Relaxed structures: Ba3B2Ti3O12

Biaxial strain was applied to Ba3B2Ti3O12 in the (0001) plane. Positive strain is tensile. The atoms and the rest of the lattice relaxed, so that the only stress is the imposed one.

Ba3B2Ti3O12 (P-62m), relaxed in r2SCAN:
{"group": "P-62m", "cell": {"a": 8.799, "c": 3.814}, "sites": [["B", "2d", "1/3", "2/3", 0.5], ["Ba", "3f", 0, 0.4041, 0], ["O", "3f", 0, 0.7363, 0], ["O", "3g", 0, 0.1854, 0.5], ["O", "6k", 0.1859, 0.6813, 0.5], ["Ti", "3g", 0, 0.7657, 0.5]]}

Ba3B2Ti3O12 (P-62m), relaxed in PBEsol:
{"group": "P-62m", "cell": {"a": 8.755, "c": 3.798}, "sites": [["B", "2d", "1/3", "2/3", 0.5], ["Ba", "3f", 0, 0.4038, 0], ["O", "3f", 0, 0.735, 0], ["O", "3g", 0, 0.1869, 0.5], ["O", "6k", 0.1831, 0.6782, 0.5], ["Ti", "3g", 0, 0.7646, 0.5]]}

Ba3B2Ti3O12 (P-62m), -0.8% biaxial strain in the (0001) plane, relaxed in r2SCAN:
{"group": "P-62m", "cell": {"a": 8.729, "c": 3.838}, "sites": [["B", "2d", "1/3", "2/3", 0.5], ["Ba", "3f", 0, 0.4027, 0], ["O", "3f", 0, 0.7373, 0], ["O", "3g", 0, 0.187, 0.5], ["O", "6k", 0.184, 0.6793, 0.5], ["Ti", "3g", 0, 0.7647, 0.5]]}

Ba3B2Ti3O12 (P-62m), -0.8% biaxial strain in the (0001) plane, relaxed in PBEsol:
{"group": "P-62m", "cell": {"a": 8.685, "c": 3.822}, "sites": [["B", "2d", "1/3", "2/3", 0.5], ["Ba", "3f", 0, 0.4026, 0], ["O", "3f", 0, 0.7362, 0], ["O", "3g", 0, 0.1886, 0.5], ["O", "6k", 0.1812, 0.6762, 0.5], ["Ti", "3g", 0, 0.7638, 0.5]]}

Ba3B2Ti3O12 (P-62m), +0.8% biaxial strain in the (0001) plane, relaxed in r2SCAN:
{"group": "P-62m", "cell": {"a": 8.87, "c": 3.79}, "sites": [["B", "2d", "1/3", "2/3", 0.5], ["Ba", "3f", 0, 0.4059, 0], ["O", "3f", 0, 0.7354, 0], ["O", "3g", 0, 0.184, 0.5], ["O", "6k", 0.1876, 0.683, 0.5], ["Ti", "3g", 0, 0.767, 0.5]]}

Ba3B2Ti3O12 (P-62m), +0.8% biaxial strain in the (0001) plane, relaxed in PBEsol:
{"group": "P-62m", "cell": {"a": 8.825, "c": 3.774}, "sites": [["B", "2d", "1/3", "2/3", 0.5], ["Ba", "3f", 0, 0.4056, 0], ["O", "3f", 0, 0.7339, 0], ["O", "3g", 0, 0.1853, 0.5], ["O", "6k", 0.1849, 0.68, 0.5], ["Ti", "3g", 0, 0.7657, 0.5]]}

Ba3B2Ti3O12 (P-62m), +1.6% biaxial strain in the (0001) plane, relaxed in r2SCAN:
{"group": "P-62m", "cell": {"a": 8.94, "c": 3.767}, "sites": [["B", "2d", "1/3", "2/3", 0.5], ["Ba", "3f", 0, 0.4081, 0], ["O", "3f", 0, 0.7345, 0], ["O", "3g", 0, 0.1827, 0.5], ["O", "6k", 0.1893, 0.6845, 0.5], ["Ti", "3g", 0, 0.7684, 0.5]]}

Ba3B2Ti3O12 (P-62m), +1.6% biaxial strain in the (0001) plane, relaxed in PBEsol:
{"group": "P-62m", "cell": {"a": 8.895, "c": 3.751}, "sites": [["B", "2d", "1/3", "2/3", 0.5], ["Ba", "3f", 0, 0.4078, 0], ["O", "3f", 0, 0.7328, 0], ["O", "3g", 0, 0.1839, 0.5], ["O", "6k", 0.1864, 0.6814, 0.5], ["Ti", "3g", 0, 0.7671, 0.5]]}

Ba3B2Ti3O12 (P-62m), +1.6% biaxial strain in the (0001) plane, other dimensions held, relaxed in r2SCAN:
{"group": "P-62m", "cell": {"a": 8.94, "c": 3.814}, "sites": [["B", "2d", "1/3", "2/3", 0.5], ["Ba", "3f", 0, 0.4064, 0], ["O", "3f", 0, 0.7363, 0], ["O", "3g", 0, 0.1829, 0.5], ["O", "6k", 0.1885, 0.6834, 0.5], ["Ti", "3g", 0, 0.7678, 0.5]]}

Ba3B2Ti3O12 (P-62m), +1.6% biaxial strain in the (0001) plane, other dimensions held, relaxed in PBEsol:
{"group": "P-62m", "cell": {"a": 8.895, "c": 3.798}, "sites": [["B", "2d", "1/3", "2/3", 0.5], ["Ba", "3f", 0, 0.4061, 0], ["O", "3f", 0, 0.7347, 0], ["O", "3g", 0, 0.1841, 0.5], ["O", "6k", 0.1856, 0.6802, 0.5], ["Ti", "3g", 0, 0.7664, 0.5]]}
